Crystal record: PbAsO2I (Cmcm)

This crystal was derived from PbSbO2I (Cmcm) by replacing Sb by As.

How was it computed?
We optimised the atoms and lattice with plane-wave r2SCAN in our DFT code, keeping the symmetry. We then ran G0W0@HSE06 (VASP) on the result. For comparison we relaxed it with PBEsol (our DFT code).

Computing times, on virtual CPUs of a shared AMD EPYC server
Method | k-points | One run
r2SCAN (our DFT code) | 5×5×5 | 50 s on 1 CPU
PBEsol (our DFT code) | 5×5×5 | 26 s on 1 CPU
rSCAN (VASP) | 5×5×5 | not given
HSE06 (our DFT code) | 3×3×3 | 47 s on 1 CPU
DD-r2SCANH (our DFT code) | 3×3×3 | 33 s on 2 CPUs
G0W0@HSE06 (VASP) | 2×2×2 | not given
evGW0@r2SCAN (VASP) | 2×2×2 | not given
G0W0+BSE (VASP) | 5×5×5 | not given
One run is the wall time to compute the 10-atom cell from scratch, at fixed geometry with those k-points, plus any analysis of its bands, orbitals and charges, which differs between methods. One run of DD-r2SCANH (our DFT code) leaves out the run for its permittivity. The time of a method with +BSE in its name includes its semilocal bands and screening, but not the run whose gap it borrows.

A machine-learned potential finds that this structure, once disturbed, distorts and gains at least 35 meV per atom. The G0W0@HSE06 k-mesh misses a band edge, which was reached by a step of 0.26 eV along the r2SCAN bands. Spin-orbit coupling is left out of the properties listed below, though the crystal holds I and Pb. The formation energy's elemental references include the I2 molecule.

Where are the atoms?
data_PbAsO2I
_symmetry_space_group_name_H-M 'Cmcm'
_symmetry_Int_Tables_number 63
_cell_length_a 5.757
_cell_length_b 13.886
_cell_length_c 5.283
_cell_angle_alpha 90
_cell_angle_beta 90
_cell_angle_gamma 90
loop_
_atom_site_label
_atom_site_fract_x
_atom_site_fract_y
_atom_site_fract_z
O1 0.2902 0 0
As1 0 0.5565 0.25
I1 0 0.2488 0.25
Pb1 0 0.1076 0.75

What is known of its stability?
At 0 K, r2SCAN finds it unstable, with imaginary vibration at the zone centre (down to 110i cm⁻¹), though PBEsol in the program VASP finds no imaginary vibration at the zone centre.

What does the calculation predict?
Property | r2SCAN | G0W0@HSE06 | PBEsol
Band gap (eV) | 2.28 | 3.17 | 1.80
Formation energy (eV/atom) | −1.106 | n/a | −1.077
Volume per atom (Å³) | 21.12 | n/a | 20.37
Mean static permittivity | 40.3 | n/a | 35.2

In r2SCAN the gap is indirect; the conduction edge is mainly Pb p and As p. In VASP, PBEsol gives a mean static permittivity of 30.6 (while in our DFT code it gives 35.2). The self-consistent evGW0@r2SCAN in the program VASP gives a band gap of 2.98 eV. Excitons were added by the Bethe-Salpeter equation (G0W0+BSE, in VASP), on r2SCAN bands moved rigidly to the gap of G0W0@HSE06. The equation's k-mesh and limited bands can put its refractive index 5% off, or 10% near the absorption edge. Too narrow a borrowed gap puts the excitons too low by as much, and an index too high. In G0W0+BSE, the mean refractive index at 589 nm is 2.65.